Relaxed structures: Ti3GaC

A uniaxial stress strained Ti3GaC along [001]. Positive strain is tensile. Indices refer to the conventional cell of the ordered crystal (Cmcm). The atoms and the rest of the lattice relaxed, so that the only stress is the imposed one.

Ti3GaC (Cmcm), relaxed in r2SCAN+SOC:
{"group": "Cmcm", "cell": {"a": 3.133, "b": 10.672, "c": 8.401}, "sites": [["C", "4a", 0, 0, 0], ["Ga", "4c", 0, 0.251, 0.25], ["Ti", "4c", 0, 0.0398, 0.75], ["Ti", "8f", 0, 0.3722, 0.5406]]}

Ti3GaC (Cmcm), -0.8% uniaxial strain along [001], relaxed in r2SCAN:
{"group": "Cmcm", "cell": {"a": 3.138, "b": 10.696, "c": 8.334}, "sites": [["C", "4a", 0, 0, 0], ["Ga", "4c", 0, 0.2512, 0.25], ["Ti", "4c", 0, 0.0407, 0.75], ["Ti", "8f", 0, 0.3725, 0.5413]]}

Ti3GaC (Cmcm), -0.8% uniaxial strain along [001], relaxed in PBEsol:
{"group": "Cmcm", "cell": {"a": 3.116, "b": 10.597, "c": 8.293}, "sites": [["C", "4a", 0, 0, 0], ["Ga", "4c", 0, 0.2509, 0.25], ["Ti", "4c", 0, 0.0401, 0.75], ["Ti", "8f", 0, 0.3723, 0.5408]]}

Ti3GaC (Cmcm), -0.8% uniaxial strain along [001], relaxed in r2SCAN+SOC:
{"group": "Cmcm", "cell": {"a": 3.138, "b": 10.696, "c": 8.334}, "sites": [["C", "4a", 0, 0, 0], ["Ga", "4c", 0, 0.2512, 0.25], ["Ti", "4c", 0, 0.0407, 0.75], ["Ti", "8f", 0, 0.3725, 0.5413]]}

Ti3GaC (Cmcm), -0.8% uniaxial strain along [001], relaxed in HSE06:
{"group": "Cmcm", "cell": {"a": 3.116, "b": 10.688, "c": 8.311}, "sites": [["C", "4a", 0, 0, 0], ["Ga", "4c", 0, 0.251, 0.25], ["Ti", "4c", 0, 0.0389, 0.75], ["Ti", "8f", 0, 0.3729, 0.54]]}

Ti3GaC (Cmcm), -1.6% uniaxial strain along [001], relaxed in r2SCAN:
{"group": "Cmcm", "cell": {"a": 3.142, "b": 10.722, "c": 8.267}, "sites": [["C", "4a", 0, 0, 0], ["Ga", "4c", 0, 0.2515, 0.25], ["Ti", "4c", 0, 0.0418, 0.75], ["Ti", "8f", 0, 0.3728, 0.542]]}

Ti3GaC (Cmcm), -1.6% uniaxial strain along [001], relaxed in PBEsol:
{"group": "Cmcm", "cell": {"a": 3.12, "b": 10.622, "c": 8.227}, "sites": [["C", "4a", 0, 0, 0], ["Ga", "4c", 0, 0.2511, 0.25], ["Ti", "4c", 0, 0.0413, 0.75], ["Ti", "8f", 0, 0.3726, 0.5415]]}

Ti3GaC (Cmcm), -1.6% uniaxial strain along [001], relaxed in r2SCAN+SOC:
{"group": "Cmcm", "cell": {"a": 3.142, "b": 10.722, "c": 8.267}, "sites": [["C", "4a", 0, 0, 0], ["Ga", "4c", 0, 0.2515, 0.25], ["Ti", "4c", 0, 0.0418, 0.75], ["Ti", "8f", 0, 0.3728, 0.542]]}

Ti3GaC (Cmcm), -1.6% uniaxial strain along [001], relaxed in HSE06:
{"group": "Cmcm", "cell": {"a": 3.121, "b": 10.712, "c": 8.244}, "sites": [["C", "4a", 0, 0, 0], ["Ga", "4c", 0, 0.2511, 0.25], ["Ti", "4c", 0, 0.0399, 0.75], ["Ti", "8f", 0, 0.3732, 0.5407]]}

Ti3GaC (Cmcm), -2.4% uniaxial strain along [001], relaxed in r2SCAN:
{"group": "Cmcm", "cell": {"a": 3.147, "b": 10.75, "c": 8.2}, "sites": [["C", "4a", 0, 0, 0], ["Ga", "4c", 0, 0.2517, 0.25], ["Ti", "4c", 0, 0.0429, 0.75], ["Ti", "8f", 0, 0.3731, 0.5428]]}

Ti3GaC (Cmcm), -2.4% uniaxial strain along [001], relaxed in PBEsol:
{"group": "Cmcm", "cell": {"a": 3.125, "b": 10.651, "c": 8.16}, "sites": [["C", "4a", 0, 0, 0], ["Ga", "4c", 0, 0.2513, 0.25], ["Ti", "4c", 0, 0.0425, 0.75], ["Ti", "8f", 0, 0.373, 0.5423]]}

Ti3GaC (Cmcm), -2.4% uniaxial strain along [001], relaxed in r2SCAN+SOC:
{"group": "Cmcm", "cell": {"a": 3.147, "b": 10.75, "c": 8.2}, "sites": [["C", "4a", 0, 0, 0], ["Ga", "4c", 0, 0.2517, 0.25], ["Ti", "4c", 0, 0.0429, 0.75], ["Ti", "8f", 0, 0.3731, 0.5428]]}

Ti3GaC (Cmcm), -2.4% uniaxial strain along [001], relaxed in HSE06:
{"group": "Cmcm", "cell": {"a": 3.125, "b": 10.739, "c": 8.177}, "sites": [["C", "4a", 0, 0, 0], ["Ga", "4c", 0, 0.2513, 0.25], ["Ti", "4c", 0, 0.041, 0.75], ["Ti", "8f", 0, 0.3735, 0.5415]]}

Ti3GaC (Cmcm), -2.4% uniaxial strain along [001], other dimensions held, relaxed in r2SCAN:
{"group": "Cmcm", "cell": {"a": 3.133, "b": 10.672, "c": 8.2}, "sites": [["C", "4a", 0, 0, 0], ["Ga", "4c", 0, 0.2515, 0.25], ["Ti", "4c", 0, 0.0426, 0.75], ["Ti", "8f", 0, 0.3725, 0.5425]]}

Ti3GaC (Cmcm), -2.4% uniaxial strain along [001], other dimensions held, relaxed in PBEsol:
{"group": "Cmcm", "cell": {"a": 3.111, "b": 10.573, "c": 8.16}, "sites": [["C", "4a", 0, 0, 0], ["Ga", "4c", 0, 0.2511, 0.25], ["Ti", "4c", 0, 0.0421, 0.75], ["Ti", "8f", 0, 0.3723, 0.542]]}

Ti3GaC (Cmcm), -2.4% uniaxial strain along [001], other dimensions held, relaxed in r2SCAN+SOC:
{"group": "Cmcm", "cell": {"a": 3.133, "b": 10.672, "c": 8.2}, "sites": [["C", "4a", 0, 0, 0], ["Ga", "4c", 0, 0.2514, 0.25], ["Ti", "4c", 0, 0.0426, 0.75], ["Ti", "8f", 0, 0.3725, 0.5425]]}

Ti3GaC (Cmcm), -2.4% uniaxial strain along [001], other dimensions held, relaxed in HSE06:
{"group": "Cmcm", "cell": {"a": 3.111, "b": 10.666, "c": 8.177}, "sites": [["C", "4a", 0, 0, 0], ["Ga", "4c", 0, 0.2512, 0.25], ["Ti", "4c", 0, 0.0408, 0.75], ["Ti", "8f", 0, 0.3729, 0.5412]]}
